Magnetic moments of Ho8Nd4Mn5Bi (Immm)

The starting structure is that of Ho12Co5Bi (Immm), with the Ho on one of its sites replaced by Nd, and Co replaced by Mn.

Method
VASP relaxed the atoms and the lattice in PBE, with PBE PAW potentials (Mn_pv, Nd_3, Ho_3, Bi), a 520 eV cutoff, Gaussian smearing of 0.1 eV and 4×4×4 k-points along the computed cell's own vectors. The spins are collinear and spin–orbit coupling is left out, so no moment has an orbital part. An atom's moment is the part within a sphere round it, so the atoms' moments needn't add up to the cell's. In a test, such moments on V to Ni lay typically 0.2 to 0.4 μB from measured ordered moments. In a test, a search of spin orders like the one below ended with antiparallel spins for three in four known antiferromagnets, and with parallel ones for seven in eight ferromagnets.

Computing times, on virtual CPUs of a shared Intel Xeon server
Method | k-points | Work | Runs | Total CPU time
PBE (VASP) | 4×4×4 | 1 cell of 18 atoms, relaxed | 5 | 13 h
A total includes any relaxation, mostly from another method's geometry, and further runs for band edges, spin states, other properties or references, whose cells and meshes can differ.

The 4f electrons of Nd are frozen in the core, as in Nd³⁺, so no computed moment includes theirs. By Hund's rules the free ion has 3.27 μB, from spin and orbit together, and a crystal's field can lower that. The 4f electrons of Ho are frozen in the core, as in Ho³⁺, so no computed moment includes theirs. By Hund's rules the free ion has 10 μB, from spin and orbit together, and a crystal's field can lower that. The PBE formation energy is against the pure elements, each relaxed by the same method, and has no fitted corrections. In a test on known compounds, such values lay typically 0.05 eV per atom from measured enthalpies, and over 0.18 in one case of ten. It doesn't show whether the crystal is stable against other compounds.

Structure
The crystal is orthorhombic (Immm). Its 18-atom cell in JSON:
{"lattice_angstrom": [[-4.8116, 4.9074, 4.9725], [4.8116, -4.9074, 4.9725], [4.8116, 4.9074, -4.9725]], "species": ["Mn", "Mn", "Mn", "Mn", "Mn", "Nd", "Nd", "Nd", "Nd", "Ho", "Ho", "Ho", "Ho", "Ho", "Ho", "Ho", "Ho", "Bi"], "fractional": [[0.6091, 0.5, 0.1091], [0.3909, 0.5, 0.8909], [0.1029, 0.1029, 0.0], [0.8971, 0.8971, 0.0], [0.0, 0.5, 0.5], [0.5732, 0.2834, 0.2898], [0.4268, 0.7166, 0.7102], [0.9936, 0.2834, 0.7102], [0.0064, 0.7166, 0.2898], [0.817, 0.2145, 0.0315], [0.183, 0.7855, 0.9685], [0.183, 0.2145, 0.3975], [0.817, 0.7855, 0.6025], [0.6888, 0.8922, 0.2035], [0.3112, 0.1078, 0.7965], [0.6888, 0.4853, 0.7965], [0.3112, 0.5147, 0.2035], [0.5, 0.0, 0.5]]}

Spin moments in μB, without the 4f electrons of Nd and Ho, in the same order of atoms:
PBE: 1.47 1.47 0.99 0.99 3.35 −0.06 −0.06 −0.06 −0.06 −0.15 −0.15 −0.15 −0.15 −0.12 −0.12 −0.12 −0.12 0.03

Results
Net spin moment of the 18-atom cell, without the 4f electrons of Nd and Ho: PBE gives 6.98 μB
Formation energy: PBE gives −0.018 eV/atom
Volume: PBE gives 26.09 Å³ per atom

In PBE the state given has parallel spins, and no gap or one of under 0.1 eV. Its spins started with sizes of 4 μB on Mn. The crystal was first relaxed from a start with parallel spins, and two other patterns of signs were then tried at that geometry. The first state is the one given. The nearest other had antiparallel spins that don't cancel, with a net moment of 3.82 μB for this cell, and lay 11 meV per atom of Mn above it. An order that wasn't tried may lie lower. The relaxation kept the symmetry of the atoms and their starting spins. Any distortions of under 0.02 Å were then averaged out.